Relaxed structures: Pd2Co3

Biaxial strain was applied to Pd2Co3 in the (001) plane. Positive strain is tensile. Indices refer to the conventional cell of the ordered crystal (C2/m). On the cubic axes of the simpler crystal in which Co and Pd aren't told apart, (001) is of the type {111}. The atoms and the rest of the lattice relaxed, so that the only stress is the imposed one.

Pd2Co3 (R-3m), spin-polarized, relaxed in PBEsol (VASP):
{"group": "R-3m", "cell": {"a": 2.609, "c": 31.282}, "sites": [["Co", "3a", 0, 0, 0], ["Co", "6c", 0, 0, 0.1965], ["Pd", "6c", 0, 0, 0.4011]]}

Pd2Co3 (R-3m), -0.8% biaxial strain in the (001) plane, spin-polarized, relaxed in PBEsol (VASP):
{"group": "R-3m", "cell": {"a": 2.588, "c": 31.446}, "sites": [["Co", "3b", 0, 0, 0.5], ["Co", "6c", 0, 0, 0.3035], ["Pd", "6c", 0, 0, 0.0989]]}

Pd2Co3 (R-3m), +0.8% biaxial strain in the (001) plane, spin-polarized, relaxed in PBEsol (VASP):
{"group": "C2/m", "cell": {"a": 4.555, "b": 2.63, "c": 10.485, "beta": 98.34}, "sites": [["Co", "2a", 0, 0, 0], ["Co", "4i", 0.1964, 0, 0.5893], ["Pd", "4i", 0.0989, 0.5, 0.7966]]}

Pd2Co3 (R-3m), +1.6% biaxial strain in the (001) plane, spin-polarized, relaxed in PBEsol (VASP):
{"group": "C2/m", "cell": {"a": 4.592, "b": 2.651, "c": 10.434, "beta": 98.45}, "sites": [["Co", "2a", 0, 0, 0], ["Co", "4i", 0.1964, 0, 0.5892], ["Pd", "4i", 0.0989, 0.5, 0.7966]]}

Pd2Co3 (R-3m), +1.6% biaxial strain in the (001) plane, other dimensions held, spin-polarized, relaxed in PBEsol (VASP):
{"group": "C2/m", "cell": {"a": 4.592, "b": 2.651, "c": 10.54, "beta": 98.36}, "sites": [["Co", "2a", 0, 0, 0], ["Co", "4i", 0.1964, 0, 0.5891], ["Pd", "4i", 0.0988, 0.5, 0.7967]]}
